Computed properties of Sc2MgZnAl2O8 (Imm2)

Sc2MgZnAl2O8 was built from ScZnAlO4 (Imma; itself made from MgAl2O4 by substitution) by replacing 50% of the Zn by Mg in an ordered pattern.

VASP relaxed the cell in LDA, with PBE PAW potentials (O, Mg, Al, Sc_sv, Zn), a 520 eV cutoff, Gaussian smearing of 0.02 eV. That geometry also served for the hybrid B3LYP (VASP) and SCAN (VASP). A copy was also relaxed with the machine-learned potential SevenNet-l3i5.

Computing times, on virtual CPUs of a shared server
Method | k-points | One run
LDA (VASP) | 6×6×6 | 3.1 min on 4 CPUs
SCAN (VASP) | 6×6×6 | 19 min on 6 CPUs
B3LYP (VASP) | 3×3×3 | 11 min on 8 CPUs
SevenNet-l3i5 | n/a | 1.1 s on 1 CPU
One run is the wall time to compute the 14-atom cell from scratch, at fixed geometry with those k-points, plus any analysis of its bands, orbitals and charges, which differs between methods.

The crystal is orthorhombic, Imm2 (No. 44), with a = 5.798 Å, b = 5.999 Å, c = 8.352 Å. Its sites are O 4d (0, 0.283, 0.752), 4d (0, 0.217, 0.248), 4c (0.239, 0, 0.022), 4c (0.261, 0, 0.478); Al 4c (0.248, 0, 0.249); Sc 4d (0, 0.249, 0.000); Mg 2b (0, 1/2, 0.377); Zn 2a (0, 0, 0.624). Mg has 4 O at 1.94 to 2.01 Å; Sc has 6 O at 2.05 to 2.09 Å; Al has 6 O at 1.90 to 1.95 Å.

At 0 K, SevenNet-l3i5 finds no imaginary vibration at the zone centre.

Band gap (eV): LDA gives 3.90, B3LYP gives 6.15, SCAN gives 4.57
Formation energy (eV/atom): LDA gives −3.310, SevenNet-l3i5 gives −2.901
Volume per atom (Å³): LDA gives 10.38, SevenNet-l3i5 gives 11.00
Bulk modulus (GPa): SevenNet-l3i5 gives 161
Harmonic-mean electron mass (m_e): LDA gives 0.472

In LDA the gap is direct; the valence edge is mainly O p.